Computed properties of SrRuN2 (P4/nmm)

This crystal was derived from SrTiN2 (P4/nmm) by replacing Ti by Sn, then replacing Sn by Ru.

PBE: plane-wave DFT (VASP), gave the structure
PET-MAD-S 1.6: machine-learned potential, relaxed for itself
r2SCAN: meta-GGA DFT (VASP), at the PBE geometry

Computing times, on virtual CPUs of a shared server
Method | k-points | One run
PBE (VASP) | 9×9×4 | 2.3 min on 1 CPU
r2SCAN (VASP) | 9×9×4 | 3.5 min on 2 CPUs
HSE06 (VASP) | 5×5×2 | 7.2 min on 8 CPUs
PET-MAD-S 1.6 | n/a | under 1 s on 1 CPU
One run is the wall time to compute the 8-atom cell from scratch, at fixed geometry with those k-points, plus any analysis of its bands, orbitals and charges, which differs between methods.

The density of states is a broadened average over interpolated bands, and can be 20% or more from the value at the Fermi level itself.

The crystal is tetragonal (P4/nmm). Its primitive cell in POSCAR format:
SrRuN2
1.0
3.8569 0 0
0 3.8569 0
0 0 7.8474
N Ru Sr
4 2 2
Direct
0 0.5 0.836
0.5 0 0.164
0 0 0.5
0.5 0.5 0.5
0.5 0 0.4048
0 0.5 0.5952
0 0.5 0.1623
0.5 0 0.8377

Method | Formation energy (eV/atom) | Volume per atom (Å³) | Density of states at E_F (states/eV per atom) | Highest phonon at Γ (cm⁻¹)
PBE | −0.136 | 14.59 | 0.61 | n/a
PET-MAD-S 1.6 | −0.270 | 14.50 | n/a | 735
r2SCAN | n/a | n/a | 0.51 | n/a

It has no band gap in PBE, and the states at the Fermi level are mainly Ru d.

At 0 K, PET-MAD-S 1.6 finds it unstable against strain.